Relaxed structures: SiC

A uniaxial stress strained SiC along [0001]. Positive strain is tensile. The atoms and the rest of the lattice relaxed, so that the only stress is the imposed one.

SiC (P63mc), -1.5% uniaxial strain along [0001], relaxed in LDA (our DFT code):
{"group": "P6_3mc", "cell": {"a": 3.064, "c": 19.71}, "sites": [["C", "2a", 0, 0, 0.0941], ["C", "2b", "1/3", "2/3", 0.3444], ["C", "2b", "1/3", "2/3", 0.719], ["C", "2b", "1/3", "2/3", 0.9691], ["Si", "2a", 0, 0, 0.4998], ["Si", "2b", "1/3", "2/3", 0.2499], ["Si", "2b", "1/3", "2/3", 0.6247], ["Si", "2b", "1/3", "2/3", 0.8749]]}

SiC (P63mc), -1.5% uniaxial strain along [0001], relaxed in r2SCAN+D3(BJ) (our DFT code):
{"group": "P6_3mc", "cell": {"a": 3.073, "c": 19.77}, "sites": [["C", "2a", 0, 0, 0.0941], ["C", "2b", "1/3", "2/3", 0.3444], ["C", "2b", "1/3", "2/3", 0.7189], ["C", "2b", "1/3", "2/3", 0.9691], ["Si", "2a", 0, 0, 0.4999], ["Si", "2b", "1/3", "2/3", 0.2499], ["Si", "2b", "1/3", "2/3", 0.6248], ["Si", "2b", "1/3", "2/3", 0.875]]}

SiC (P63mc), -3% uniaxial strain along [0001], relaxed in r2SCAN (our DFT code):
{"group": "P6_3mc", "cell": {"a": 3.088, "c": 19.533}, "sites": [["C", "2a", 0, 0, 0.0943], ["C", "2b", "1/3", "2/3", 0.3446], ["C", "2b", "1/3", "2/3", 0.7192], ["C", "2b", "1/3", "2/3", 0.9694], ["Si", "2a", 0, 0, 0.4996], ["Si", "2b", "1/3", "2/3", 0.2497], ["Si", "2b", "1/3", "2/3", 0.6245], ["Si", "2b", "1/3", "2/3", 0.8747]]}

SiC (P63mc), -3% uniaxial strain along [0001], relaxed in LDA (our DFT code):
{"group": "P6_3mc", "cell": {"a": 3.07, "c": 19.409}, "sites": [["C", "2a", 0, 0, 0.0944], ["C", "2b", "1/3", "2/3", 0.3447], ["C", "2b", "1/3", "2/3", 0.7192], ["C", "2b", "1/3", "2/3", 0.9694], ["Si", "2a", 0, 0, 0.4996], ["Si", "2b", "1/3", "2/3", 0.2496], ["Si", "2b", "1/3", "2/3", 0.6244], ["Si", "2b", "1/3", "2/3", 0.8746]]}

SiC (P63mc), -3% uniaxial strain along [0001], relaxed in r2SCAN+D3(BJ) (our DFT code):
{"group": "P6_3mc", "cell": {"a": 3.078, "c": 19.469}, "sites": [["C", "2a", 0, 0, 0.0943], ["C", "2b", "1/3", "2/3", 0.3446], ["C", "2b", "1/3", "2/3", 0.7192], ["C", "2b", "1/3", "2/3", 0.9694], ["Si", "2a", 0, 0, 0.4996], ["Si", "2b", "1/3", "2/3", 0.2497], ["Si", "2b", "1/3", "2/3", 0.6245], ["Si", "2b", "1/3", "2/3", 0.8747]]}

SiC (P63mc), -4.5% uniaxial strain along [0001], relaxed in r2SCAN (our DFT code):
{"group": "P6_3mc", "cell": {"a": 3.093, "c": 19.231}, "sites": [["C", "2a", 0, 0, 0.0946], ["C", "2b", "1/3", "2/3", 0.345], ["C", "2b", "1/3", "2/3", 0.7195], ["C", "2b", "1/3", "2/3", 0.9697], ["Si", "2a", 0, 0, 0.4993], ["Si", "2b", "1/3", "2/3", 0.2494], ["Si", "2b", "1/3", "2/3", 0.6242], ["Si", "2b", "1/3", "2/3", 0.8744]]}

SiC (P63mc), -4.5% uniaxial strain along [0001], relaxed in PBEsol (GPAW):
{"group": "P6_3mc", "cell": {"a": 3.102, "c": 19.266}, "sites": [["C", "2a", 0, 0, 0.0947], ["C", "2b", "1/3", "2/3", 0.3451], ["C", "2b", "1/3", "2/3", 0.7196], ["C", "2b", "1/3", "2/3", 0.9697], ["Si", "2a", 0, 0, 0.4992], ["Si", "2b", "1/3", "2/3", 0.2494], ["Si", "2b", "1/3", "2/3", 0.6241], ["Si", "2b", "1/3", "2/3", 0.8743]]}

SiC (P63mc), -4.5% uniaxial strain along [0001], relaxed in LDA (our DFT code):
{"group": "P6_3mc", "cell": {"a": 3.076, "c": 19.109}, "sites": [["C", "2a", 0, 0, 0.0947], ["C", "2b", "1/3", "2/3", 0.345], ["C", "2b", "1/3", "2/3", 0.7196], ["C", "2b", "1/3", "2/3", 0.9697], ["Si", "2a", 0, 0, 0.4992], ["Si", "2b", "1/3", "2/3", 0.2494], ["Si", "2b", "1/3", "2/3", 0.6241], ["Si", "2b", "1/3", "2/3", 0.8743]]}

SiC (P63mc), -4.5% uniaxial strain along [0001], relaxed in r2SCAN+D3(BJ) (our DFT code):
{"group": "P6_3mc", "cell": {"a": 3.083, "c": 19.168}, "sites": [["C", "2a", 0, 0, 0.0946], ["C", "2b", "1/3", "2/3", 0.345], ["C", "2b", "1/3", "2/3", 0.7195], ["C", "2b", "1/3", "2/3", 0.9697], ["Si", "2a", 0, 0, 0.4993], ["Si", "2b", "1/3", "2/3", 0.2494], ["Si", "2b", "1/3", "2/3", 0.6242], ["Si", "2b", "1/3", "2/3", 0.8743]]}

SiC (P63mc), -4.5% uniaxial strain along [0001], other dimensions held, relaxed in r2SCAN (our DFT code):
{"group": "P6_3mc", "cell": {"a": 3.079, "c": 19.231}, "sites": [["C", "2a", 0, 0, 0.0946], ["C", "2b", "1/3", "2/3", 0.3449], ["C", "2b", "1/3", "2/3", 0.7194], ["C", "2b", "1/3", "2/3", 0.9696], ["Si", "2a", 0, 0, 0.4994], ["Si", "2b", "1/3", "2/3", 0.2495], ["Si", "2b", "1/3", "2/3", 0.6242], ["Si", "2b", "1/3", "2/3", 0.8744]]}

SiC (P63mc), -4.5% uniaxial strain along [0001], other dimensions held, relaxed in PBEsol (GPAW):
{"group": "P6_3mc", "cell": {"a": 3.085, "c": 19.266}, "sites": [["C", "2a", 0, 0, 0.0946], ["C", "2b", "1/3", "2/3", 0.345], ["C", "2b", "1/3", "2/3", 0.7195], ["C", "2b", "1/3", "2/3", 0.9697], ["Si", "2a", 0, 0, 0.4993], ["Si", "2b", "1/3", "2/3", 0.2494], ["Si", "2b", "1/3", "2/3", 0.6242], ["Si", "2b", "1/3", "2/3", 0.8743]]}

SiC (P63mc), -4.5% uniaxial strain along [0001], other dimensions held, relaxed in LDA (our DFT code):
{"group": "P6_3mc", "cell": {"a": 3.06, "c": 19.109}, "sites": [["C", "2a", 0, 0, 0.0946], ["C", "2b", "1/3", "2/3", 0.345], ["C", "2b", "1/3", "2/3", 0.7195], ["C", "2b", "1/3", "2/3", 0.9697], ["Si", "2a", 0, 0, 0.4993], ["Si", "2b", "1/3", "2/3", 0.2494], ["Si", "2b", "1/3", "2/3", 0.6242], ["Si", "2b", "1/3", "2/3", 0.8743]]}

SiC (P63mc), -4.5% uniaxial strain along [0001], other dimensions held, relaxed in r2SCAN+D3(BJ) (our DFT code):
{"group": "P6_3mc", "cell": {"a": 3.069, "c": 19.168}, "sites": [["C", "2a", 0, 0, 0.0946], ["C", "2b", "1/3", "2/3", 0.3449], ["C", "2b", "1/3", "2/3", 0.7194], ["C", "2b", "1/3", "2/3", 0.9696], ["Si", "2a", 0, 0, 0.4993], ["Si", "2b", "1/3", "2/3", 0.2495], ["Si", "2b", "1/3", "2/3", 0.6242], ["Si", "2b", "1/3", "2/3", 0.8744]]}
